Relaxed structures: Ca3HfPd4

One point defect at a time was put into Ca3HfPd4: Pd vacancy (8-fold site); C interstitial. The perfect cell has 32 atoms. Its lattice was held, and the atoms relaxed.

Ca3HfPd4 (P4/mmm), relaxed in r2SCAN:
{"group": "P4/mmm", "cell": {"a": 3.414, "c": 14.298}, "sites": [["Ca", "1a", 0, 0, 0], ["Ca", "2g", 0, 0, 0.2517], ["Hf", "1b", 0, 0, 0.5], ["Pd", "2h", 0.5, 0.5, 0.1262], ["Pd", "2h", 0.5, 0.5, 0.3997]]}

Ca3HfPd4 (P4/mmm), relaxed in PBEsol:
{"group": "P4/mmm", "cell": {"a": 3.384, "c": 14.173}, "sites": [["Ca", "1a", 0, 0, 0], ["Ca", "2g", 0, 0, 0.2518], ["Hf", "1b", 0, 0, 0.5], ["Pd", "2h", 0.5, 0.5, 0.1263], ["Pd", "2h", 0.5, 0.5, 0.3992]]}

A neutral Pd vacancy (8-fold site) in Ca3HfPd4 (P4/mmm), 32-atom cell, relaxed in r2SCAN:
{"group": "I4mm", "cell": {"a": 6.828, "c": 28.595}, "sites": [["Ca", "8c", 0.2479, 0.2479, 0.8766], ["Ca", "8c", 0.249, 0.249, 0.7494], ["Ca", "8c", 0.2497, 0.2497, 0.6241], ["Hf", "8c", 0.2499, 0.2499, 0], ["Pd", "2a", 0, 0, 0.0504], ["Pd", "2a", 0, 0, 0.1866], ["Pd", "2a", 0, 0, 0.4489], ["Pd", "2a", 0, 0, 0.5499], ["Pd", "2a", 0, 0, 0.6873], ["Pd", "2a", 0, 0, 0.8129], ["Pd", "2a", 0, 0, 0.9498], ["Pd", "4b", 0, 0.5, 0.05], ["Pd", "4b", 0, 0.5, 0.1871], ["Pd", "4b", 0, 0.5, 0.3133], ["Pd", "4b", 0, 0.5, 0.4499]]}

A neutral Pd vacancy (8-fold site) in Ca3HfPd4 (P4/mmm), 32-atom cell, relaxed in PBEsol:
{"group": "I4mm", "cell": {"a": 6.768, "c": 28.345}, "sites": [["Ca", "8c", 0.248, 0.248, 0.8764], ["Ca", "8c", 0.2492, 0.2492, 0.7495], ["Ca", "8c", 0.2495, 0.2495, 0.6242], ["Hf", "8c", 0.2499, 0.2499, 0], ["Pd", "2a", 0, 0, 0.0506], ["Pd", "2a", 0, 0, 0.1862], ["Pd", "2a", 0, 0, 0.4488], ["Pd", "2a", 0, 0, 0.5501], ["Pd", "2a", 0, 0, 0.6875], ["Pd", "2a", 0, 0, 0.8129], ["Pd", "2a", 0, 0, 0.9496], ["Pd", "4b", 0, 0.5, 0.0502], ["Pd", "4b", 0, 0.5, 0.1873], ["Pd", "4b", 0, 0.5, 0.3134], ["Pd", "4b", 0, 0.5, 0.4496]]}

A neutral C interstitial in Ca3HfPd4 (P4/mmm), 32-atom cell, relaxed in r2SCAN:
{"group": "Imm2", "cell": {"a": 6.828, "b": 6.828, "c": 28.595}, "sites": [["C", "2b", 0, 0.5, 0.2976], ["Ca", "4d", 0, 0.2508, 0.1254], ["Ca", "4d", 0, 0.2509, 0.4996], ["Ca", "4d", 0, 0.2518, 0.9978], ["Ca", "4d", 0, 0.2523, 0.623], ["Ca", "4d", 0, 0.2525, 0.8752], ["Ca", "4d", 0, 0.2555, 0.3701], ["Hf", "4d", 0, 0.2557, 0.747], ["Hf", "4d", 0, 0.2559, 0.2499], ["Pd", "4c", 0.1989, 0, 0.8021], ["Pd", "4c", 0.2351, 0, 0.4355], ["Pd", "4c", 0.2357, 0, 0.696], ["Pd", "4c", 0.2403, 0, 0.0616], ["Pd", "4c", 0.2425, 0.5, 0.4365], ["Pd", "4c", 0.2436, 0.5, 0.7979], ["Pd", "4c", 0.2452, 0.5, 0.0619], ["Pd", "4c", 0.2474, 0, 0.1968]]}

A neutral C interstitial in Ca3HfPd4 (P4/mmm), 32-atom cell, relaxed in PBEsol:
{"group": "Imm2", "cell": {"a": 6.768, "b": 6.768, "c": 28.345}, "sites": [["C", "2b", 0, 0.5, 0.2986], ["Ca", "4d", 0, 0.2511, 0.1253], ["Ca", "4d", 0, 0.2511, 0.4998], ["Ca", "4d", 0, 0.2518, 0.9977], ["Ca", "4d", 0, 0.2523, 0.623], ["Ca", "4d", 0, 0.2528, 0.875], ["Ca", "4d", 0, 0.2549, 0.3703], ["Hf", "4d", 0, 0.2554, 0.7467], ["Hf", "4d", 0, 0.2563, 0.2497], ["Pd", "4c", 0.1998, 0, 0.8023], ["Pd", "4c", 0.2353, 0, 0.4357], ["Pd", "4c", 0.2368, 0, 0.6958], ["Pd", "4c", 0.24, 0, 0.0617], ["Pd", "4c", 0.243, 0.5, 0.4365], ["Pd", "4c", 0.2432, 0.5, 0.7981], ["Pd", "4c", 0.2451, 0.5, 0.0618], ["Pd", "4c", 0.2462, 0, 0.1963]]}
